Relaxed structures: Ga3N2As

Biaxial strain was applied to Ga3N2As in the (100) plane. Positive strain is tensile. Indices refer to the conventional cell of the ordered crystal (I-4m2). The atoms and the rest of the lattice relaxed, so that the only stress is the imposed one.

Ga3N2As (I-4m2), -1.5% biaxial strain in the (100) plane, relaxed in PBE (Quantum ESPRESSO):
{"group": "Imm2", "cell": {"a": 3.454, "b": 3.548, "c": 14.533}, "sites": [["As", "2b", 0, 0.5, 0.2511], ["Ga", "2a", 0, 0, 0.3587], ["Ga", "2a", 0, 0, 0.6398], ["Ga", "2a", 0, 0, 0.9994], ["N", "2b", 0, 0.5, 0.5692], ["N", "2b", 0, 0.5, 0.9317]]}

Ga3N2As (I-4m2), -3% biaxial strain in the (100) plane, relaxed in PBE (Quantum ESPRESSO):
{"group": "Imm2", "cell": {"a": 3.402, "b": 3.587, "c": 14.312}, "sites": [["As", "2b", 0, 0.5, 0.252], ["Ga", "2a", 0, 0, 0.3585], ["Ga", "2a", 0, 0, 0.6383], ["Ga", "2a", 0, 0, 0.9989], ["N", "2b", 0, 0.5, 0.5695], ["N", "2b", 0, 0.5, 0.9327]]}

Ga3N2As (I-4m2), -4.5% biaxial strain in the (100) plane, relaxed in PBE (Quantum ESPRESSO):
{"group": "Imm2", "cell": {"a": 3.349, "b": 3.638, "c": 14.09}, "sites": [["As", "2b", 0, 0.5, 0.2531], ["Ga", "2a", 0, 0, 0.3584], ["Ga", "2a", 0, 0, 0.6362], ["Ga", "2a", 0, 0, 0.9982], ["N", "2b", 0, 0.5, 0.5701], ["N", "2b", 0, 0.5, 0.934]]}

Ga3N2As (I-4m2), -4.5% biaxial strain in the (100) plane, other dimensions held, relaxed in PBE (Quantum ESPRESSO):
{"group": "Imm2", "cell": {"a": 3.349, "b": 3.507, "c": 14.09}, "sites": [["As", "2a", 0, 0, 0.2518], ["Ga", "2b", 0, 0.5, 0.3587], ["Ga", "2b", 0, 0.5, 0.6381], ["Ga", "2b", 0, 0.5, 0.9988], ["N", "2a", 0, 0, 0.5697], ["N", "2a", 0, 0, 0.9329]]}
